Relaxed structures: ScIrZn2

In ScIrZn2, every Ir atom was replaced by Cu, Pt or Au. Each began in the structure of ScIrZn2, and the atoms and the lattice relaxed within its symmetry.

ScIrZn2 (I4/mmm), relaxed in PBEsol:
{"group": "I4/mmm", "cell": {"a": 3.908, "c": 7.783}, "sites": [["Ir", "2b", 0, 0, 0.5], ["Sc", "2a", 0, 0, 0], ["Zn", "4d", 0, 0.5, 0.25]]}

ScIrZn2 (I4/mmm), relaxed in r2SCAN+SOC:
{"group": "I4/mmm", "cell": {"a": 3.934, "c": 7.817}, "sites": [["Ir", "2b", 0, 0, 0.5], ["Sc", "2a", 0, 0, 0], ["Zn", "4d", 0, 0.5, 0.25]]}

ScCuZn2 (Fm-3m), relaxed in r2SCAN:
{"group": "Fm-3m", "cell": {"a": 6.198}, "sites": [["Cu", "4b", 0, 0, 0.5], ["Sc", "4a", 0, 0, 0], ["Zn", "8c", 0.25, 0.25, 0.25]]}

ScCuZn2 (Fm-3m), relaxed in PBEsol:
{"group": "Fm-3m", "cell": {"a": 6.157}, "sites": [["Cu", "4b", 0, 0, 0.5], ["Sc", "4a", 0, 0, 0], ["Zn", "8c", 0.25, 0.25, 0.25]]}

ScCuZn2 (Fm-3m), relaxed in r2SCAN+SOC:
{"group": "Fm-3m", "cell": {"a": 6.198}, "sites": [["Cu", "4b", 0, 0, 0.5], ["Sc", "4a", 0, 0, 0], ["Zn", "8c", 0.25, 0.25, 0.25]]}

ScPtZn2 (Fm-3m), unstable to distortion according to a learned potential, relaxed in r2SCAN:
{"group": "Fm-3m", "cell": {"a": 6.248}, "sites": [["Pt", "4b", 0, 0, 0.5], ["Sc", "4a", 0, 0, 0], ["Zn", "8c", 0.25, 0.25, 0.25]]}

ScPtZn2 (Fm-3m), unstable to distortion according to a learned potential, relaxed in PBEsol:
{"group": "Fm-3m", "cell": {"a": 6.211}, "sites": [["Pt", "4b", 0, 0, 0.5], ["Sc", "4a", 0, 0, 0], ["Zn", "8c", 0.25, 0.25, 0.25]]}

ScPtZn2 (Fm-3m), unstable to distortion according to a learned potential, relaxed in r2SCAN+SOC:
{"group": "Fm-3m", "cell": {"a": 6.243}, "sites": [["Pt", "4b", 0, 0, 0.5], ["Sc", "4a", 0, 0, 0], ["Zn", "8c", 0.25, 0.25, 0.25]]}

ScAuZn2 (Fm-3m), relaxed in r2SCAN:
{"group": "Fm-3m", "cell": {"a": 6.356}, "sites": [["Au", "4b", 0, 0, 0.5], ["Sc", "4a", 0, 0, 0], ["Zn", "8c", 0.25, 0.25, 0.25]]}

ScAuZn2 (Fm-3m), relaxed in r2SCAN+SOC:
{"group": "Fm-3m", "cell": {"a": 6.347}, "sites": [["Au", "4b", 0, 0, 0.5], ["Sc", "4a", 0, 0, 0], ["Zn", "8c", 0.25, 0.25, 0.25]]}

ScAuZn2 (I4/mmm), held on the lattice of ScIrZn2, relaxed in r2SCAN:
{"group": "I4/mmm", "cell": {"a": 3.925, "c": 7.857}, "sites": [["Au", "2b", 0, 0, 0.5], ["Sc", "2a", 0, 0, 0], ["Zn", "4d", 0, 0.5, 0.25]]}

ScAuZn2 (I4/mmm), held on the lattice of ScIrZn2, relaxed in PBEsol:
{"group": "I4/mmm", "cell": {"a": 3.908, "c": 7.783}, "sites": [["Au", "2b", 0, 0, 0.5], ["Sc", "2a", 0, 0, 0], ["Zn", "4d", 0, 0.5, 0.25]]}

ScAuZn2 (I4/mmm), held on the lattice of ScIrZn2, relaxed in r2SCAN+SOC:
{"group": "I4/mmm", "cell": {"a": 3.934, "c": 7.816}, "sites": [["Au", "2b", 0, 0, 0.5], ["Sc", "2a", 0, 0, 0], ["Zn", "4d", 0, 0.5, 0.25]]}
